Computed properties of Ge5S2SeTe2 (C2/m)

Ge5S2SeTe2 was derived from Pb5S2SeTe2 (C2/m; itself made from PbS by substitution) by replacing Pb by Ge.

Structure relaxed by r2SCAN in the program VASP. Also run on that structure: the hybrid HSE06 (VASP). Relaxed separately: PBEsol (GPAW) and the machine-learned potential PET-OMat-S.

Computing times, on virtual CPUs of a shared Intel Xeon server
Method | k-points | One run
r2SCAN (VASP) | 7×7×7 | not given
r2SCAN (GPAW) | 7×7×7 | 11 min on 8 CPUs
PBEsol (GPAW) | 7×7×7 | 3.1 min on 6 CPUs
mBJ (VASP) | 7×7×7 | not given
OFR2 (VASP) | 7×7×7 | not given
HSE06 (VASP) | 4×4×4 | not given
PET-OMat-S | n/a | under 1 s on 1 CPU
One run is the wall time to compute the 10-atom cell from scratch, at fixed geometry with those k-points, plus any analysis of its bands, orbitals and charges, which differs between methods.

A machine-learned potential finds that this structure, once disturbed, distorts and gains at least 38 meV per atom. Spin-orbit coupling is left out of the properties listed below, though the crystal holds Te. The formation energy's elemental references include the S8 molecule.

The crystal is monoclinic (C2/m). Its primitive cell in POSCAR format:
Ge5S2SeTe2
1.0
0 -4.0166 0
-6.6619 2.0083 -0.0223
-1.8455 2.0083 -8.5701
S Se Te Ge
2 1 2 5
Direct
0.3146 0.9223 0.7068
0.6854 0.0777 0.2932
0.5 0.5 0.5
0.1051 0.3177 0.8924
0.8949 0.6823 0.1076
0.1051 0.813 0.3972
0.8949 0.187 0.6028
0.7034 0.6309 0.7759
0.5 0 0
0.2966 0.3691 0.2241

Band gap (eV): r2SCAN gives 0.25, HSE06 gives 0.46, PBEsol gives 0.03
Formation energy (eV/atom): r2SCAN gives −0.048, PBEsol gives −0.174, PET-OMat-S gives −0.118
Volume per atom (Å³): r2SCAN gives 22.92, PBEsol gives 22.03, PET-OMat-S gives 23.45

The r2SCAN gap is so narrow that the bands may be crossed or inverted.

At 0 K, PET-OMat-S finds it unstable, with imaginary vibration at the zone centre (down to 122i cm⁻¹).